Relaxed structures: ZnIn2Se4

The Zn and In atoms of ZnIn2Se4 were arranged in different patterns on the sites that they share. All patterns used one cell of 14 atoms with 6 of these sites, and the atoms and the lattice relaxed.

ZnIn2Se4 (C2), relaxed in PBEsol (GPAW):
{"group": "C2", "cell": {"a": 8.018, "b": 11.471, "c": 5.672, "beta": 134.97}, "sites": [["In", "2a", 0, 0.5, 0], ["In", "2b", 0, 0.75, 0.5], ["Se", "4c", 0.2114, 0.1328, 0.4781], ["Se", "4c", 0.2337, 0.3672, 0.9452], ["Zn", "2a", 0, 0.0001, 0]]}

ZnIn2Se4 (Fmm2), relaxed in PBEsol (GPAW):
{"group": "Fmm2", "cell": {"a": 8.113, "b": 8.118, "c": 11.263}, "sites": [["In", "8b", 0.25, 0.25, 0], ["Se", "8c", 0, 0.2353, 0.8562], ["Se", "8d", 0.2351, 0, 0.6437], ["Zn", "4a", 0, 0, 0.25]]}

ZnIn2Se4 (Ama2), relaxed in PBEsol (GPAW):
{"group": "Ama2", "cell": {"a": 8.033, "b": 8.017, "c": 11.481}, "sites": [["In", "4a", 0, 0, 0.4969], ["In", "4b", 0.25, 0.2391, 0.2493], ["Se", "4b", 0.25, 0.0306, 0.6413], ["Se", "4b", 0.25, 0.4748, 0.6237], ["Se", "8c", 0.0263, 0.2384, 0.8674], ["Zn", "4a", 0, 0, 0.004]]}

ZnIn2Se4 (Aem2), relaxed in PBEsol (GPAW):
{"group": "Aem2", "cell": {"a": 8.021, "b": 8.029, "c": 11.453}, "sites": [["In", "4b", 0.5, 0, 0.0029], ["In", "4c", 0.2348, 0.25, 0.2502], ["Se", "4c", 0.0284, 0.25, 0.8768], ["Se", "4c", 0.4729, 0.25, 0.8577], ["Se", "8d", 0.2381, 0.028, 0.633], ["Zn", "4a", 0, 0, 0.4965]]}
